Relaxed structures: CsRbH2

Films of CsRbH2 with (11-20) faces were cut to different thicknesses. Each has the bulk's composition, and bare surfaces. Indices refer to the conventional cell of the ordered crystal (R-3m). On the cubic axes of the simpler crystal in which Rb and Cs aren't told apart, (11-20) is of the type {110}. The in-plane lattice was held at the bulk's, and all atoms relaxed.

CsRbH2 (R-3m), relaxed in PBE+D3(BJ) (SIESTA):
{"group": "R-3m", "cell": {"a": 4.34, "c": 21.383}, "sites": [["Cs", "3b", 0, 0, 0.5], ["H", "6c", 0, 0, 0.2547], ["Rb", "3a", 0, 0, 0]]}

The (11-20) surface of CsRbH2 (R-3m), 4.4 Å film, relaxed in PBE (VASP):
8
Lattice="7.6712 -0.0001 0 -2.5325 7.2021 0 0 0 15.204" pbc="T T F"
Cs 3.836 0 6.449
Rb -1.266 3.601 6.785
H 1.206 1.895 6.855
H 3.933 5.307 6.855
H 5.199 1.706 8.349
H -0.06 5.496 8.349
Rb 0 0 8.419
Cs 2.569 3.601 8.755

The (11-20) surface of CsRbH2 (R-3m), 4.4 Å film, relaxed in PBE+D3(BJ) (SIESTA):
8
Lattice="7.5547 0 0 -2.494 7.0925 0 0 0 15.204" pbc="T T F"
Cs 3.777 0 6.441
H 1.194 1.857 6.824
Rb -1.247 3.546 6.766
H 3.866 5.235 6.824
Rb 0 0 8.438
H 5.113 1.689 8.38
H -0.053 5.404 8.38
Cs 2.53 3.546 8.763

The (11-20) surface of CsRbH2 (R-3m), 6.6 Å film, relaxed in PBE (VASP):
12
Lattice="7.6712 -0.0001 0 -2.5325 7.2021 0 0 0 17.4081" pbc="T T F"
Cs 3.836 0 6.48
H 1.112 1.836 6.653
Rb -1.266 3.601 6.702
H 4.026 5.366 6.653
Rb 0 0 8.704
H 5.156 1.761 8.704
Cs 2.569 3.601 8.704
H -0.017 5.441 8.704
Rb -1.266 3.601 10.706
H 1.112 1.836 10.755
H 4.026 5.366 10.755
Cs 3.836 0 10.928

The (11-20) surface of CsRbH2 (R-3m), 6.6 Å film, relaxed in PBE+D3(BJ) (SIESTA):
12
Lattice="7.5547 0 0 -2.494 7.0925 0 0 0 17.4081" pbc="T T F"
Cs 3.777 0 6.48
H 1.108 1.801 6.622
H 3.952 5.292 6.622
Rb -1.247 3.546 6.705
Rb 0 0 8.704
H 5.082 1.735 8.704
Cs 2.53 3.546 8.704
H -0.021 5.358 8.704
Rb -1.247 3.546 10.703
H 1.108 1.801 10.786
H 3.952 5.292 10.786
Cs 3.777 0 10.928

The (11-20) surface of CsRbH2 (R-3m), 8.8 Å film, relaxed in PBE (VASP):
16
Lattice="7.6712 -0.0001 0 -2.5325 7.2021 0 0 0 19.6121" pbc="T T F"
Cs 3.836 0 6.424
H 1.164 1.826 6.737
Rb -1.266 3.601 6.717
H 3.974 5.376 6.737
H 5.19 1.766 8.498
H -0.052 5.436 8.498
Rb 0 0 8.591
Cs 2.569 3.601 8.713
Cs 3.836 0 10.899
Rb -1.266 3.601 11.021
H 1.215 1.835 11.114
H 3.924 5.367 11.114
Rb 0 0 12.896
H 5.241 1.775 12.876
H -0.102 5.427 12.876
Cs 2.569 3.601 13.188

The (11-20) surface of CsRbH2 (R-3m), 8.8 Å film, relaxed in PBE+D3(BJ) (SIESTA):
16
Lattice="7.5547 0 0 -2.494 7.0925 0 0 0 19.6121" pbc="T T F"
Cs 3.777 0 6.446
H 1.155 1.792 6.726
Rb -1.247 3.546 6.728
H 3.906 5.301 6.726
H 5.114 1.745 8.523
H -0.054 5.347 8.523
Rb 0 0 8.626
Cs 2.53 3.546 8.728
Cs 3.777 0 10.884
Rb -1.247 3.546 10.986
H 1.193 1.801 11.089
H 3.867 5.291 11.089
Rb 0 0 12.884
H 5.153 1.754 12.887
H -0.092 5.338 12.887
Cs 2.53 3.546 13.166

The (11-20) surface of CsRbH2 (R-3m), 11.0 Å film, relaxed in PBE (VASP):
20
Lattice="7.6712 -0.0001 0 -2.5325 7.2021 0 0 0 21.8161" pbc="T T F"
Cs 3.836 0 6.453
H 1.15 1.827 6.69
Rb -1.266 3.601 6.726
H 3.988 5.375 6.69
Rb 0 0 8.647
H 5.173 1.787 8.598
H -0.034 5.415 8.598
Cs 2.569 3.601 8.674
Cs 3.836 0 10.908
H 1.129 1.776 10.908
Rb -1.266 3.601 10.908
H 4.01 5.426 10.908
Cs 2.569 3.601 13.143
Rb 0 0 13.169
H 5.173 1.787 13.218
H -0.034 5.415 13.218
H 1.15 1.827 15.126
Rb -1.266 3.601 15.09
H 3.988 5.375 15.126
Cs 3.836 0 15.363

The (11-20) surface of CsRbH2 (R-3m), 11.0 Å film, relaxed in PBE+D3(BJ) (SIESTA):
20
Lattice="7.5547 0 0 -2.494 7.0925 0 0 0 21.8161" pbc="T T F"
Cs 3.777 0 6.483
H 1.143 1.795 6.689
H 3.918 5.297 6.689
Rb -1.247 3.546 6.754
H 5.098 1.76 8.628
H -0.037 5.332 8.628
Rb 0 0 8.68
Cs 2.53 3.546 8.704
Cs 3.777 0 10.908
H 1.114 1.746 10.908
Rb -1.247 3.546 10.908
H 3.947 5.347 10.908
Rb 0 0 13.136
Cs 2.53 3.546 13.112
H 5.098 1.76 13.189
H -0.037 5.332 13.189
H 1.143 1.795 15.127
Rb -1.247 3.546 15.062
H 3.918 5.297 15.127
Cs 3.777 0 15.333
